Computed properties of K2SnHfSe4 (Imma)

This crystal was built from K2SnHfSe4 (P2/m) by rearranging the K and Sn atoms into a pattern of space group C2/m.

Method
Structure relaxed by r2SCAN in the program VASP. Also run on that structure: the hybrid HSE06 (VASP). Relaxed separately: PBEsol (VASP).

Computing times, on virtual CPUs of a shared Intel Xeon server
Method | k-points | One run
r2SCAN (VASP) | 4×4×4 | not given
r2SCAN (GPAW) | 4×4×4 | 18 min on 8 CPUs
PBEsol (VASP) | 4×4×4 | not given
rSCAN (VASP) | 4×4×4 | not given
B1WC (VASP) | 2×2×2 | not given
HSE06 (VASP) | 2×2×2 | not given
One run is the wall time to compute the 16-atom cell from scratch, at fixed geometry with those k-points, plus any analysis of its bands, orbitals and charges, which differs between methods.

Structure
The crystal is orthorhombic (Imma). Its primitive cell in extended XYZ format, in Å:
16
Lattice="0 -8.205 0 7.5478 -4.1025 0.0308 -2.256 4.1025 7.2028" pbc="T T T"
K 0 0 0
K 3.774 -6.154 0.015
K 3.774 -2.051 0.015
K 2.646 0 3.617
Sn 0 -4.103 0
Sn 2.646 -4.103 3.617
Se -0.106 0 5.124
Se 0.014 -4.103 5.037
Se 5.398 -8.205 2.109
Se 5.278 -4.103 2.197
Se 1.019 -6.061 2.031
Se 1.019 -2.144 2.031
Se 4.273 -6.061 5.203
Se 4.273 -2.144 5.203
Hf -1.128 2.051 3.601
Hf -1.128 -2.051 3.601

Properties
Property | Method and value
Band gap (eV) | r2SCAN gives 0.60, HSE06 gives 0.94, PBEsol gives 0.27
Formation energy (eV/atom) | r2SCAN gives −1.265, PBEsol gives −1.094
Volume per atom (Å³) | r2SCAN gives 27.91, PBEsol gives 27.13
Harmonic-mean hole mass (m_e) | r2SCAN gives 0.28

In r2SCAN the gap is indirect; the valence edge is mainly Se p and Sn s; the conduction edge is mainly Hf d.

Stability
At 0 K, the machine-learned potential PET-OMat-S finds no imaginary vibration at the zone centre. In r2SCAN another ordering, of space group P2/m, lies 17 meV/atom lower.